Relaxed structures from a DFT study of interstitial B in AlAs (F-43m)

They can include metastable forms and reference structures, such as a clean host or a free molecule. Learned potentials proposed many of the starting structures, and made any amorphous part.

A periodic cell (Al64As64B, charge +3), relaxed in r2SCAN:
129
Lattice="-11.3574 0 11.3574 0 11.3574 11.3574 -11.3574 11.3574 0" pbc="T T T"
Al -5.672 5.67 0.006
Al -8.512 8.512 0.011
Al -11.352 11.348 0.002
Al -5.673 2.859 2.838
Al -8.512 5.684 2.838
Al -2.857 5.671 2.838
Al -11.343 8.515 2.841
Al -5.684 8.509 2.84
Al -8.515 11.342 2.84
Al -14.164 11.353 2.839
Al -11.351 14.167 2.836
As -4.259 4.261 4.273
As -7.097 7.095 4.262
As -9.935 9.936 4.261
As -12.768 12.773 4.273
Al -8.514 2.865 5.681
Al -5.683 5.686 5.689
Al -0.007 5.665 5.673
Al -14.157 8.51 5.684
Al -8.517 8.513 5.67
Al -2.864 8.513 5.678
Al -11.345 11.346 5.688
Al -5.674 11.349 5.675
Al -17.019 11.367 5.675
Al -14.193 14.194 5.68
Al -8.513 14.162 5.682
As -7.102 4.287 7.13
As -9.936 7.092 7.086
As -4.285 7.107 7.13
As -12.744 9.93 7.133
As -7.097 9.935 7.085
As -9.926 12.745 7.131
As -15.612 12.778 7.103
As -12.777 15.615 7.101
Al -5.678 2.846 8.518
Al -8.536 5.723 8.545
Al -2.845 5.681 8.516
Al -17.03 8.505 8.547
Al -11.3 8.496 8.544
Al -5.728 8.537 8.546
Al -8.495 11.298 8.546
Al -19.874 11.353 8.546
Al -14.186 11.354 8.52
Al -11.352 14.188 8.516
Al -8.508 17.03 8.544
Al -11.354 19.876 8.542
As -9.921 4.245 9.937
As -12.778 7.111 9.933
As -15.615 9.941 9.936
As -4.251 9.922 9.939
As -18.445 12.776 9.935
As -12.747 12.752 9.939
As -7.108 12.775 9.936
As -15.641 15.644 9.938
As -9.941 15.615 9.935
As -12.774 18.448 9.934
As -7.251 7.249 10.059
As -9.779 9.778 10.067
B -8.522 8.502 11.248
Al -11.428 5.599 11.279
Al -5.727 5.727 11.333
Al -14.222 8.506 11.349
Al -11.305 11.303 11.332
Al -5.604 11.423 11.286
Al -14.194 14.197 11.344
Al -8.509 14.219 11.348
Al -17.04 11.349 11.362
Al -19.878 14.163 11.355
Al -11.351 17.038 11.36
Al -14.167 19.876 11.353
As -9.803 7.23 12.578
As -7.237 9.797 12.584
As -12.811 9.972 12.733
As -9.971 12.808 12.734
As -18.418 15.583 12.74
As -15.583 18.419 12.743
As -12.772 4.253 12.799
As -15.616 7.094 12.778
As -18.451 9.932 12.78
As -21.29 12.762 12.778
As -15.612 12.781 12.764
As -4.253 12.772 12.802
As -12.777 15.611 12.768
As -7.096 15.616 12.777
As -9.935 18.452 12.778
As -12.766 21.289 12.779
Al -11.466 8.533 14.124
Al -8.531 11.47 14.13
Al -19.861 16.92 14.129
Al -16.916 19.862 14.135
Al -8.509 8.514 14.229
Al -14.22 11.361 14.198
Al -17.03 14.167 14.202
Al -11.359 14.216 14.2
Al -14.169 17.026 14.203
As -12.769 7.089 15.6
As -15.617 9.932 15.61
As -9.935 9.935 15.613
As -18.454 12.765 15.616
As -12.777 12.775 15.598
As -7.086 12.773 15.607
As -21.299 15.614 15.605
As -15.607 15.604 15.602
As -9.931 15.617 15.611
As -18.442 18.443 15.613
As -12.764 18.45 15.616
As -15.608 21.301 15.611
Al -14.191 14.185 17.048
Al -11.351 17.027 17.033
Al -11.438 11.439 17.126
Al -16.938 16.941 17.133
Al -19.865 19.87 17.191
As -12.781 9.912 18.457
As -15.612 12.766 18.454
As -9.909 12.78 18.46
As -18.471 15.601 18.462
As -12.769 15.607 18.451
As -21.315 18.427 18.477
As -15.595 18.469 18.468
As -18.421 21.319 18.48
Al -14.191 11.358 19.876
Al -17.019 14.185 19.875
Al -11.364 14.187 19.875
Al -14.185 17.007 19.88
As -12.772 12.769 21.297
As -15.615 15.607 21.299
As -18.449 18.448 21.307
As -21.288 21.288 21.304
Al -14.191 14.188 22.705

A periodic cell (Al64As64B, charge +1), relaxed in r2SCAN:
129
Lattice="-11.3574 0 11.3574 0 11.3574 11.3574 -11.3574 11.3574 0" pbc="T T T"
Al -5.675 5.67 0.009
Al -5.68 2.84 2.843
Al -8.516 5.675 2.842
Al -2.85 5.685 2.842
Al -5.68 8.514 2.84
Al -0.102 3.017 3.015
Al -8.38 11.277 2.979
As -4.257 4.259 4.261
As -7.1 7.102 4.259
As -9.956 9.937 4.256
As -12.781 12.761 4.259
Al -5.682 0.003 5.677
Al -8.515 2.84 5.678
Al -2.847 2.837 5.683
Al -11.35 5.67 5.683
Al -5.679 5.679 5.678
Al -0.015 5.724 5.726
Al -14.191 8.52 5.683
Al -8.518 8.514 5.679
Al -2.848 8.51 5.669
Al -5.63 11.34 5.728
Al -11.35 11.365 5.694
Al -8.504 14.206 5.721
As -7.098 4.26 7.1
As -9.941 7.104 7.099
As -4.262 7.096 7.096
As -12.772 9.942 7.099
As -7.103 9.936 7.098
As -15.614 12.771 7.101
As -9.935 12.779 7.108
As -12.779 15.613 7.097
Al -5.675 2.838 8.51
Al -14.188 5.676 8.528
Al -8.516 5.685 8.509
Al -2.848 5.665 8.51
Al -17.034 8.521 8.526
Al -11.356 8.522 8.524
Al -5.689 8.511 8.51
Al -0.022 8.477 8.482
Al -2.857 11.336 8.502
Al -14.191 11.357 8.524
Al -8.516 11.354 8.525
Al -11.36 14.198 8.523
Al -5.671 14.199 8.539
Al -8.512 17.035 8.536
As -9.951 4.269 9.934
As -12.771 7.1 9.945
As -7.101 7.099 9.935
As -15.617 9.944 9.944
As -9.937 9.939 9.942
As -4.271 9.927 9.929
As -18.455 12.762 9.933
As -12.776 12.779 9.94
As -7.099 12.776 9.94
As -15.619 15.613 9.936
As -9.938 15.613 9.94
As -12.789 18.439 9.928
Al -0.212 11.073 11.151
Al -8.341 3.018 11.255
Al -5.633 5.723 11.343
Al -2.879 8.476 11.337
Al -11.347 5.697 11.369
Al -14.192 8.523 11.36
Al -8.512 8.523 11.357
Al -17.022 11.365 11.366
Al -11.357 11.358 11.359
Al -5.682 11.35 11.351
Al -14.192 14.199 11.356
Al -8.518 14.194 11.361
Al -2.844 14.173 11.367
Al -11.363 17.029 11.351
Al -8.529 19.853 11.356
B -21.738 12.206 12.342
As -12.783 4.268 12.764
As -15.617 7.105 12.775
As -9.933 7.112 12.783
As -18.461 9.937 12.76
As -12.774 9.939 12.78
As -7.097 9.941 12.777
As -15.607 12.78 12.781
As -9.938 12.776 12.778
As -4.271 12.772 12.778
As -12.774 15.614 12.778
As -7.1 15.614 12.782
As -18.366 15.704 12.803
As -9.941 18.444 12.776
As -15.611 18.459 12.797
As -12.859 21.207 12.796
As -20.734 13.392 13.337
Al -8.505 5.721 14.211
Al -11.359 8.523 14.204
Al -5.675 8.534 14.202
Al -14.191 11.354 14.2
Al -8.518 11.358 14.197
Al -2.855 11.354 14.183
Al -16.996 14.205 14.212
Al -11.354 14.194 14.198
Al -14.181 17.034 14.203
Al -11.361 19.853 14.188
As -12.781 7.098 15.614
As -15.617 9.936 15.612
As -9.938 9.942 15.618
As -12.775 12.776 15.616
As -7.1 12.78 15.616
As -15.597 15.628 15.636
As -9.934 15.614 15.617
As -18.439 18.475 15.635
As -12.767 18.454 15.63
As -15.609 21.303 15.626
As -18.375 12.792 15.699
As -21.271 15.704 15.707
Al -8.514 8.534 17.041
Al -11.365 11.35 17.034
Al -14.177 14.198 17.045
Al -17.024 17.044 17.049
As -12.787 9.926 18.444
As -9.939 12.773 18.445
As -15.6 12.793 18.474
As -18.438 15.628 18.477
As -12.762 15.614 18.473
As -21.276 18.46 18.464
As -15.605 18.462 18.47
As -18.449 21.304 18.465
Al -8.534 11.354 19.862
Al -11.349 14.174 19.872
As -21.279 21.21 21.217
As -12.812 12.771 21.26
As -15.6 15.615 21.312
As -18.443 18.455 21.307

A periodic cell (Al64As64B, charge -1), relaxed in r2SCAN:
129
Lattice="-11.3574 0 11.3574 0 11.3574 11.3574 -11.3574 11.3574 0" pbc="T T T"
B -10.018 10.681 0.74
Al -10.9 9.245 2.114
Al -0.067 2.777 2.825
Al -2.813 5.645 2.848
Al -8.549 5.712 2.837
As -7.083 7.097 4.245
As -9.935 9.97 4.232
As -4.268 4.253 4.26
As -12.832 12.743 4.264
Al -8.555 8.508 5.621
Al -2.851 2.841 5.69
Al -5.681 5.678 5.68
Al -2.798 8.513 5.718
Al -11.364 11.334 5.655
Al -11.344 17.031 5.703
As -9.966 7.08 7.039
As -7.138 9.931 7.045
As -7.097 4.257 7.099
As -4.26 7.103 7.103
As -12.784 9.9 7.051
As -15.621 12.767 7.102
As -9.951 12.769 7.067
As -12.783 15.621 7.109
Al -8.544 5.694 8.475
Al -2.827 5.704 8.531
Al -11.359 8.497 8.477
Al -5.731 8.519 8.477
Al -14.165 11.334 8.48
Al -8.543 11.341 8.487
Al -2.905 11.342 8.485
Al -17.005 14.217 8.519
Al -11.349 14.188 8.506
Al -5.704 14.167 8.481
Al -8.509 16.988 8.483
Al -19.81 11.393 8.554
Al -11.31 19.962 8.67
As -9.94 4.263 9.904
As -12.772 7.067 9.904
As -7.121 7.089 9.918
As -15.569 9.905 9.891
As -9.953 9.918 9.915
As -4.332 9.932 9.909
As -12.771 12.769 9.922
As -7.13 12.768 9.915
As -15.599 15.635 9.947
As -9.947 15.616 9.931
As -18.381 12.789 9.959
As -12.791 18.497 9.983
Al -8.502 2.851 11.299
Al -11.362 5.662 11.342
Al -19.66 8.423 11.327
Al -14.172 8.485 11.337
Al -8.536 8.505 11.343
Al -16.932 11.335 11.34
Al -11.354 11.345 11.342
Al -5.648 16.98 11.349
Al -5.724 5.649 11.355
Al -3.014 8.447 11.35
Al -5.729 11.351 11.354
Al -14.164 14.211 11.358
Al -8.532 14.191 11.35
Al -2.879 14.18 11.355
Al -11.345 17.056 11.366
Al -0.531 11.329 11.575
As -18.224 9.83 12.737
As -21.323 12.814 12.662
As -9.879 18.495 12.7
As -12.784 4.232 12.758
As -15.562 7.035 12.759
As -9.95 7.081 12.77
As -12.77 9.921 12.765
As -7.125 9.917 12.782
As -15.571 12.787 12.774
As -9.947 12.769 12.773
As -4.336 12.798 12.78
As -18.484 15.589 12.774
As -12.766 15.638 12.785
As -7.133 15.632 12.774
As -15.695 18.378 12.81
As -13.211 21.211 12.925
Al -19.96 11.127 13.867
Al -8.55 5.643 14.193
Al -16.913 8.455 14.223
Al -11.358 8.505 14.197
Al -14.175 11.347 14.196
Al -8.532 11.351 14.2
Al -17.061 14.148 14.191
Al -11.354 14.204 14.193
Al -5.731 14.217 14.205
Al -17.081 19.844 14.214
Al -3.057 11.379 14.315
Al -14.165 17.059 14.26
As -18.538 12.662 15.453
As -12.678 18.549 15.456
As -12.764 7.084 15.631
As -15.564 9.927 15.646
As -9.944 9.927 15.626
As -12.763 12.772 15.621
As -7.12 12.773 15.631
As -21.331 15.567 15.598
As -15.632 15.579 15.586
As -9.958 15.638 15.617
As -18.501 18.416 15.632
As -15.714 21.24 15.708
Al -19.863 14.107 16.941
Al -17.096 11.352 16.952
Al -14.216 14.182 17.026
Al -8.536 14.213 17.03
Al -17.037 16.991 17.018
Al -11.463 17.08 16.956
Al -14.142 19.77 16.955
Al -11.349 11.358 17.052
Al -19.896 19.856 17.057
Al -17.088 22.699 17.081
As -15.665 12.746 18.4
As -18.485 15.558 18.394
As -12.772 15.583 18.438
As -15.595 18.413 18.413
As -12.741 9.941 18.51
As -9.915 12.768 18.473
As -21.314 18.487 18.526
As -18.484 21.271 18.491
Al -14.198 16.994 19.847
Al -16.991 19.833 19.831
Al -11.354 14.181 19.868
As -18.363 18.352 21.214
As -12.845 12.777 21.255
As -15.624 15.571 21.264
As -21.067 21.349 21.458

A periodic cell (Al64As64B, atomic moments summing to 0.5 μB), relaxed in r2SCAN:
129
Lattice="-11.3574 0 11.3574 0 11.3574 11.3574 -11.3574 11.3574 0" pbc="T T T"
Al -11.349 11.345 0.004
Al -2.84 5.659 2.847
Al -11.347 8.517 2.844
Al -14.186 11.339 2.855
Al -11.348 14.167 2.856
As -7.078 7.076 4.245
As -9.905 9.935 4.244
As -4.243 4.226 4.273
As -12.771 12.76 4.277
Al -11.281 11.386 5.65
Al -5.665 5.654 5.674
Al -14.189 8.481 5.735
Al -8.487 8.508 5.65
Al -16.985 11.375 5.729
Al -14.206 14.151 5.724
As -9.866 7.001 7.038
As -7.058 4.209 7.094
As -4.266 7.102 7.09
As -12.641 9.933 7.1
As -7.086 9.937 7.071
As -9.943 12.832 7.101
As -12.787 15.648 7.071
As -15.5 12.681 7.199
Al -8.493 11.395 8.445
Al -8.473 5.615 8.519
Al -2.842 5.691 8.517
Al -11.357 8.207 8.502
Al -17.024 8.531 8.529
Al -5.682 8.519 8.511
Al -19.861 11.347 8.522
Al -2.841 11.346 8.515
Al -16.976 14.142 8.51
Al -5.694 14.169 8.509
Al -11.344 14.3 8.513
Al -13.957 11.297 8.773
B -12.151 10.031 9.317
As -9.961 9.958 9.81
As -9.919 4.223 9.93
As -7.129 7.118 9.925
As -4.264 9.93 9.936
As -18.436 12.766 9.939
As -7.114 12.762 9.933
As -15.662 15.671 9.93
As -12.775 18.461 9.937
As -12.805 6.92 9.966
As -15.608 9.925 9.961
As -12.811 13.064 9.992
As -9.902 15.652 9.952
Al -11.573 11.334 11.171
Al -14.15 8.504 11.314
Al -8.583 8.485 11.347
Al -5.692 11.341 11.35
Al -11.352 5.575 11.386
Al -5.708 5.712 11.36
Al -19.862 8.518 11.364
Al -17.021 11.356 11.365
Al -19.855 14.176 11.357
Al -8.55 14.161 11.371
Al -2.847 14.155 11.368
Al -14.258 14.349 11.427
Al -11.353 17.049 11.363
Al -5.679 17.016 11.362
Al -14.196 19.873 11.359
As -10.014 12.701 12.69
As -12.788 4.203 12.807
As -15.59 7.069 12.755
As -9.974 7.075 12.77
As -18.432 9.93 12.78
As -12.795 9.93 12.77
As -7.14 9.929 12.751
As -4.27 12.742 12.792
As -21.281 12.764 12.78
As -15.615 12.802 12.78
As -18.462 15.624 12.775
As -7.104 15.589 12.771
As -12.764 15.674 12.83
As -15.625 18.471 12.787
As -9.925 18.457 12.786
As -12.772 21.286 12.784
Al -8.521 5.679 14.196
Al -17.008 8.486 14.175
Al -11.366 8.532 14.187
Al -5.69 8.525 14.206
Al -19.844 11.353 14.188
Al -14.2 11.357 14.186
Al -8.553 11.374 14.165
Al -17.037 14.21 14.201
Al -11.346 14.155 14.154
Al -5.68 14.183 14.206
Al -8.509 17.015 14.191
Al -14.196 17.07 14.229
As -12.782 7.111 15.601
As -15.617 9.933 15.599
As -9.937 9.936 15.606
As -7.082 12.741 15.614
As -18.459 12.795 15.62
As -12.775 12.767 15.602
As -21.303 15.627 15.612
As -15.61 15.626 15.625
As -9.924 15.571 15.589
As -18.46 18.456 15.621
As -12.76 18.472 15.648
As -15.593 21.285 15.654
Al -11.363 5.701 17.024
Al -14.2 8.52 17.029
Al -8.513 8.531 17.035
Al -11.357 11.349 17.027
Al -17.029 11.356 17.01
Al -19.87 14.228 17.032
Al -14.193 14.177 17.021
Al -8.497 14.167 17.025
Al -17.034 17.037 17.039
Al -11.351 16.978 16.999
As -15.617 12.764 18.445
As -9.927 12.759 18.45
As -12.766 15.583 18.44
As -12.777 9.935 18.452
As -18.451 15.629 18.465
As -15.609 18.432 18.491
As -21.29 18.466 18.451
As -18.44 21.294 18.457
Al -11.353 8.521 19.875
Al -11.349 14.166 19.87
Al -14.225 16.933 19.872
Al -19.86 17.062 19.883
As -12.774 12.759 21.296
As -15.644 15.558 21.307
As -18.435 18.467 21.303
As -21.285 21.289 21.3

A periodic cell (Al64As64B, charge +2, atomic moments summing to 0.5 μB), relaxed in r2SCAN:
129
Lattice="-11.3574 0 11.3574 0 11.3574 11.3574 -11.3574 11.3574 0" pbc="T T T"
Al -11.358 11.358 0.004
Al -8.52 11.357 2.84
Al -11.359 14.192 2.841
Al -8.529 5.685 2.859
Al -5.698 8.536 2.852
As -12.752 12.729 4.236
As -7.107 7.114 4.265
As -9.933 9.929 4.253
As -4.163 4.371 4.385
B -2.134 4.989 4.992
Al -8.525 2.856 5.682
Al -8.53 8.526 5.696
Al -11.35 11.316 5.682
Al -5.689 11.369 5.693
Al -14.188 14.038 5.671
Al -5.733 5.76 5.763
Al -2.921 8.575 5.761
As -12.906 15.726 7.013
As -7.106 4.264 7.113
As -9.944 7.099 7.1
As -12.783 9.933 7.103
As -7.125 9.964 7.108
As -15.645 12.758 7.128
As -9.937 12.775 7.07
As -4.333 7.173 7.172
Al -5.7 2.848 8.54
Al -8.53 5.69 8.528
Al -11.36 8.514 8.518
Al -0.013 8.534 8.536
Al -14.195 11.338 8.524
Al -8.531 11.368 8.541
Al -2.853 11.369 8.529
Al -11.301 14.149 8.518
Al -2.926 5.763 8.578
Al -5.747 8.583 8.588
As -9.932 4.248 9.93
As -12.783 7.099 9.935
As -15.621 9.938 9.942
As -9.957 9.941 9.943
As -18.464 12.771 9.944
As -12.791 12.8 9.921
As -7.103 12.794 9.944
As -15.631 15.622 9.947
As -9.958 15.636 9.927
As -12.782 18.47 9.948
As -7.127 7.105 9.967
As -4.266 9.965 9.966
Al -11.35 5.675 11.319
Al -14.194 8.518 11.344
Al -5.688 5.691 11.371
Al -8.532 8.537 11.372
Al -2.854 8.526 11.372
Al -17.035 11.361 11.362
Al -11.352 11.362 11.366
Al -5.7 11.367 11.372
Al -19.879 14.194 11.362
Al -14.2 14.214 11.367
Al -8.524 14.188 11.367
Al -11.376 17.043 11.371
Al -8.521 19.873 11.359
As -12.749 4.229 12.732
As -15.642 7.12 12.769
As -9.935 7.065 12.776
As -18.461 9.941 12.773
As -12.793 9.921 12.8
As -7.103 9.941 12.797
As -21.298 12.778 12.781
As -15.605 12.777 12.774
As -9.952 12.79 12.793
As -4.229 12.774 12.777
As -18.447 15.606 12.773
As -12.782 15.622 12.783
As -7.084 15.635 12.8
As -9.935 18.449 12.776
As -15.618 18.457 12.785
As -12.769 21.286 12.775
Al -14.176 5.663 14.05
Al -11.305 8.513 14.147
Al -5.673 14.149 14.145
Al -14.202 11.366 14.214
Al -8.524 11.362 14.194
Al -17.025 14.196 14.197
Al -11.369 14.207 14.21
Al -19.836 17.033 14.19
Al -14.2 17.038 14.206
Al -17.036 19.872 14.202
Al -11.358 19.864 14.2
Al -14.198 22.674 14.192
As -15.632 9.947 15.622
As -9.96 9.922 15.632
As -18.447 12.773 15.606
As -12.782 12.781 15.622
As -7.08 12.8 15.63
As -21.248 15.584 15.588
As -15.618 15.618 15.619
As -9.942 15.622 15.621
As -18.453 18.456 15.623
As -12.78 18.457 15.62
As -15.619 21.29 15.623
As -12.886 7.025 15.722
Al -11.374 11.366 17.042
Al -19.836 14.185 17.038
Al -14.2 14.203 17.039
Al -22.575 17.014 17.01
Al -17.029 17.035 17.038
Al -11.365 17.038 17.04
Al -19.865 19.873 17.035
Al -14.198 19.867 17.038
Al -17.042 22.695 17.035
As -9.934 12.776 18.444
As -12.783 9.947 18.471
As -15.617 12.782 18.456
As -18.451 15.619 18.459
As -12.778 15.617 18.458
As -21.294 18.472 18.477
As -15.618 18.456 18.458
As -18.461 21.294 18.459
Al -8.524 11.359 19.874
Al -17.034 14.196 19.875
Al -11.356 14.195 19.864
Al -19.861 17.032 19.875
Al -14.197 17.035 19.869
Al -17.034 19.872 19.872
As -12.766 12.773 21.286
As -15.617 15.619 21.291
As -18.457 18.457 21.295
As -21.294 21.298 21.3
Al -14.196 14.185 22.678
Al -17.038 17.031 22.698

A periodic cell (Al27As27B, charge +1), relaxed in r2SCAN:
55
Lattice="-8.5181 0 8.5181 0 8.5181 8.5181 -8.5181 8.5181 0" pbc="T T T"
Al -5.692 5.698 0.029
Al -11.328 8.522 2.839
Al -5.659 2.833 2.851
Al -8.498 5.682 2.857
Al -5.686 8.541 2.89
As -4.184 4.226 4.242
As -7.076 7.089 4.287
As -9.912 9.951 4.259
Al -5.585 5.664 5.629
Al -14.148 8.524 5.715
Al -8.455 8.545 5.682
Al -2.85 8.55 5.732
Al -11.328 11.33 5.724
Al -8.508 14.222 5.731
As -6.9 4.068 6.965
As -9.835 7.022 7.112
As -4.25 7.093 7.123
As -7.093 9.977 7.115
As -9.927 12.792 7.118
As -12.632 9.823 7.17
Al -8.281 5.473 8.277
Al -17.018 8.531 8.546
Al -5.672 8.546 8.484
Al -14.067 11.253 8.548
Al -8.498 11.403 8.539
Al -11.332 14.204 8.544
Al -11.2 8.389 8.708
B -9.582 6.743 9.665
As -9.873 4.356 9.909
As -7.142 7.04 9.882
As -4.235 9.946 9.938
As -12.76 12.781 9.949
As -12.821 7.1 9.992
As -15.596 9.958 9.959
As -9.903 10.017 9.976
As -7.075 12.787 9.966
As -9.91 15.622 9.956
Al -8.599 8.478 11.34
Al -11.332 5.759 11.376
Al -16.977 11.389 11.391
Al -11.355 11.383 11.398
Al -14.186 14.167 11.383
As -7.063 9.863 12.728
As -12.77 9.96 12.808
As -15.609 12.814 12.82
As -9.904 12.774 12.8
As -12.755 15.626 12.777
As -9.945 7.117 12.857
Al -8.49 11.273 14.128
Al -14.184 11.377 14.214
Al -11.358 14.161 14.198
As -9.911 9.963 15.64
As -12.789 12.809 15.638
As -15.599 15.646 15.643
Al -11.361 11.387 17.008

A periodic cell (Al27As27B, charge +1), relaxed in r2SCAN:
55
Lattice="-8.5181 0 8.5181 0 8.5181 8.5181 -8.5181 8.5181 0" pbc="T T T"
Al -2.821 2.822 0.01
Al -5.697 5.694 0.021
Al -5.67 2.838 2.848
Al -8.497 5.694 2.824
Al -2.839 5.672 2.845
Al -11.336 8.519 2.824
Al -5.693 8.504 2.825
Al -8.517 11.344 2.829
As -4.258 4.26 4.259
As -7.095 7.098 4.269
As -9.939 9.941 4.261
Al -8.504 2.826 5.692
Al -2.846 2.841 5.671
Al -11.345 5.668 5.69
Al -5.673 5.673 5.677
Al -0.005 5.695 5.7
Al -14.211 8.519 5.696
Al -8.528 8.514 5.673
Al -2.818 8.504 5.7
Al -5.702 11.311 5.714
As -7.1 4.271 7.104
As -9.948 7.107 7.096
As -4.265 7.098 7.101
As -12.775 9.939 7.095
As -7.132 9.915 7.125
As -9.942 12.771 7.088
Al -5.688 2.83 8.511
Al -8.525 5.685 8.512
Al -2.816 5.695 8.503
Al -17.032 8.522 8.523
Al -11.364 8.523 8.517
Al -5.674 8.52 8.522
Al -8.527 11.368 8.525
As -9.93 4.267 9.937
As -12.766 7.096 9.942
As -7.114 7.117 9.931
As -15.612 9.938 9.937
As -9.935 9.933 9.928
As -4.26 9.934 9.941
As -12.762 12.778 9.931
As -7.09 12.767 9.947
As -9.926 15.616 9.934
Al -5.702 5.695 11.326
Al -8.524 8.528 11.363
Al -11.35 11.345 11.355
As -9.934 7.096 12.772
As -12.778 9.922 12.784
As -7.093 9.934 12.775
As -15.605 12.769 12.799
B -12.805 12.773 12.8
As -9.921 12.772 12.765
As -12.777 15.609 12.777
As -9.929 9.936 15.62
As -12.797 12.766 15.628
As -15.618 15.62 15.628

A periodic cell (Al27As27B, charge -1), relaxed in r2SCAN:
55
Lattice="-8.5181 0 8.5181 0 8.5181 8.5181 -8.5181 8.5181 0" pbc="T T T"
Al -5.551 5.499 0.1
Al -2.775 0.071 2.704
Al -5.691 8.485 2.849
Al -2.804 5.638 2.867
Al -8.506 11.352 2.853
As -9.922 9.912 4.243
As -4.256 4.209 4.267
As -7.105 7.049 4.252
Al -5.677 5.63 5.682
Al -8.505 8.485 5.669
Al -2.832 8.49 5.677
Al -11.36 11.289 5.68
Al -8.503 14.134 5.718
Al -11.247 5.488 5.824
Al -14.102 8.343 5.771
As -7.088 4.207 7.105
As -9.885 7.049 7.114
As -4.263 7.063 7.097
As -12.749 9.869 7.121
As -7.085 9.9 7.087
As -9.948 12.699 7.106
Al -11.354 8.419 8.523
Al -5.68 8.491 8.528
Al -14.192 11.285 8.515
Al -8.527 11.266 8.52
Al -11.374 14.131 8.502
Al -8.487 5.637 8.559
Al -0.136 8.586 8.577
As -9.961 4.226 9.915
As -4.254 10.006 9.851
As -12.769 12.698 9.928
As -9.963 15.571 9.913
As -12.767 7.047 9.985
As -7.056 7.048 9.965
As -9.924 9.843 9.954
As -15.636 9.912 9.95
As -7.119 12.682 9.972
Al -8.529 14.156 11.348
Al -8.483 8.449 11.393
Al -11.357 11.266 11.352
Al -5.682 11.27 11.393
Al -14.157 14.13 11.38
As -12.61 15.592 12.602
As -9.915 7.05 12.815
As -7.027 9.808 12.848
As -12.791 9.898 12.79
As -15.585 12.692 12.815
As -9.902 12.68 12.761
Al -8.48 11.268 14.197
Al -14.027 11.4 14.367
As -13.656 14.413 14.721
As -10.026 10.004 15.621
B -12.824 12.742 15.567
As -15.788 15.592 15.779
Al -11.553 11.605 16.839

A periodic cell (Al27As27B, charge -1), relaxed in r2SCAN:
55
Lattice="-8.5181 0 8.5181 0 8.5181 8.5181 -8.5181 8.5181 0" pbc="T T T"
Al -5.82 8.495 2.753
Al -0.204 2.966 3.131
As -4.292 4.28 4.225
As -7.144 7.073 4.229
As -10.035 9.873 4.302
Al -2.862 2.865 5.645
Al -5.695 5.687 5.675
Al -8.537 8.485 5.668
Al -0.073 5.817 5.765
As -12.73 9.906 6.977
As -7.087 4.233 7.085
As -9.943 7.036 7.087
As -4.249 7.094 7.091
As -7.12 9.924 7.057
As -9.96 12.799 7.074
Al -11.36 8.505 8.448
Al -14.252 11.142 8.421
Al -8.512 5.626 8.518
Al -5.698 8.497 8.486
Al -2.841 11.335 8.516
Al -8.538 11.352 8.469
Al -11.354 14.18 8.53
Al -16.832 8.565 8.641
B -15.392 9.76 9.515
As -12.796 12.702 9.843
As -12.829 7.128 9.869
As -7.105 7.072 9.918
As -9.943 9.919 9.886
As -4.286 9.921 9.921
As -7.124 12.772 9.902
As -9.916 15.635 9.907
As -9.979 4.264 9.968
As -15.021 10.847 11.124
Al -11.415 5.729 11.338
Al -8.529 8.505 11.326
Al -2.869 8.47 11.317
Al -11.385 11.314 11.325
Al -5.706 11.351 11.329
Al -14.222 14.091 11.298
Al -8.566 14.169 11.337
As -9.958 12.73 12.749
As -12.794 15.543 12.705
As -9.973 7.13 12.76
As -12.716 9.854 12.804
As -7.109 9.922 12.751
As -15.688 12.985 12.928
Al -5.663 8.474 14.133
Al -14.241 11.324 14.097
Al -8.526 11.341 14.197
Al -11.375 14.153 14.165
Al -11.297 8.534 14.264
As -12.793 12.726 15.582
As -15.597 15.649 15.621
As -9.859 9.923 15.701
Al -14.207 14.165 16.979

A periodic cell (Al27As27B, charge -1), relaxed in r2SCAN:
55
Lattice="-8.5181 0 8.5181 0 8.5181 8.5181 -8.5181 8.5181 0" pbc="T T T"
Al -2.586 2.859 0.334
Al -0.628 0.308 0.649
B -1.995 1.443 1.997
Al -5.656 2.824 2.925
Al -5.725 8.559 2.866
As -7.126 7.066 4.241
As -10.061 9.975 4.193
As -4.246 4.325 4.256
Al -8.542 8.525 5.605
Al -2.9 2.854 5.679
Al -5.688 5.689 5.702
Al -8.503 2.789 5.775
Al -2.834 8.555 5.754
As -7.113 4.298 7.141
As -4.219 7.053 7.138
As -9.965 7.169 7.061
As -12.816 9.939 7.106
As -7.077 9.909 7.101
As -9.912 12.702 7.063
Al -5.744 2.797 8.54
Al -8.452 5.881 8.495
Al -11.385 8.543 8.541
Al -8.502 11.318 8.54
Al -11.404 13.989 8.491
Al -5.594 8.499 8.552
As -9.874 4.64 9.96
As -12.84 7.156 9.952
As -7.026 7.165 10.005
As -9.936 9.928 9.972
As -15.679 9.974 10.002
As -12.843 12.696 9.983
As -7.031 12.704 9.952
As -9.952 15.193 9.967
As -4.208 9.893 10.099
Al -8.715 2.917 11.224
Al -11.304 16.662 11.302
Al -11.365 5.857 11.411
Al -8.506 8.54 11.419
Al -11.376 11.315 11.411
Al -8.472 13.997 11.431
Al -14.23 14.143 11.43
As -12.814 9.935 12.847
As -15.692 12.745 12.797
As -9.908 7.154 12.883
As -7.07 9.922 12.859
As -9.948 12.693 12.878
As -12.801 15.542 12.876
Al -14.185 11.425 14.265
Al -11.382 14.114 14.302
Al -16.953 14.238 14.287
Al -14.266 16.927 14.316
As -9.966 9.967 15.697
As -12.709 12.706 15.802
As -15.743 15.708 15.803
Al -14.229 14.223 16.999
